Relaxed structures: CuSn3O4

One point defect at a time was put into CuSn3O4: O vacancy (next to 2 Cu and 2 Sn); Cu vacancy; Sn vacancy (site 2 of 2). The perfect cell has 32 atoms. Its lattice was held, and the atoms relaxed.

A neutral O vacancy (next to 2 Cu and 2 Sn) in CuSn3O4 (Pmm2), 32-atom cell, relaxed in PBE+D3(BJ):
{"group": "Fmm2", "cell": {"a": 14.846, "b": 15.767, "c": 9.375}, "sites": [["Cu", "8c", 0, 0.1167, 0.0751], ["Cu", "8c", 0, 0.1239, 0.5849], ["O", "4a", 0, 0, 0.6024], ["O", "8b", 0.25, 0.25, 0.098], ["O", "8c", 0, 0.247, 0.6147], ["O", "8d", 0.2463, 0, 0.6184], ["O", "16e", 0.1248, 0.1189, 0.1114], ["O", "16e", 0.1272, 0.125, 0.6273], ["Sn", "8d", 0.123, 0, 0.7451], ["Sn", "8d", 0.1298, 0, 0.2378], ["Sn", "16e", 0.126, 0.2476, 0.2339], ["Sn", "16e", 0.2469, 0.1228, 0.4878]]}

A neutral Cu vacancy in CuSn3O4 (Pmm2), 32-atom cell, relaxed in PBE+D3(BJ):
{"group": "Fmm2", "cell": {"a": 14.846, "b": 15.767, "c": 9.375}, "sites": [["Cu", "4a", 0, 0, 0.4643], ["Cu", "8c", 0, 0.2455, 0.4673], ["O", "8c", 0, 0.1247, 0.4988], ["O", "8c", 0, 0.1356, 0.9874], ["O", "8d", 0.1282, 0, 0.4984], ["O", "8d", 0.1351, 0, 0.9949], ["O", "16e", 0.1262, 0.247, 0.4926], ["O", "16e", 0.2488, 0.1279, 0.9748], ["Sn", "8b", 0.25, 0.25, 0.3597], ["Sn", "8d", 0.2496, 0, 0.8624], ["Sn", "16e", 0.1227, 0.1178, 0.1031], ["Sn", "16e", 0.1331, 0.1254, 0.6149]]}

A neutral Sn vacancy (site 2 of 2) in CuSn3O4 (Pmm2), 32-atom cell, relaxed in PBE+D3(BJ):
{"group": "Fmm2", "cell": {"a": 14.846, "b": 15.767, "c": 9.375}, "sites": [["Cu", "8b", 0.25, 0.25, 0.2069], ["Cu", "8d", 0.2439, 0, 0.7216], ["O", "8c", 0, 0.1269, 0.7342], ["O", "8c", 0, 0.1336, 0.2165], ["O", "8d", 0.1182, 0, 0.7614], ["O", "8d", 0.1322, 0, 0.2388], ["O", "16e", 0.1254, 0.2497, 0.7384], ["O", "16e", 0.2481, 0.1242, 0.7413], ["Sn", "4a", 0, 0, 0.622], ["Sn", "8c", 0, 0.2471, 0.6097], ["Sn", "16e", 0.1151, 0.1193, 0.3467], ["Sn", "16e", 0.122, 0.1304, 0.8704]]}
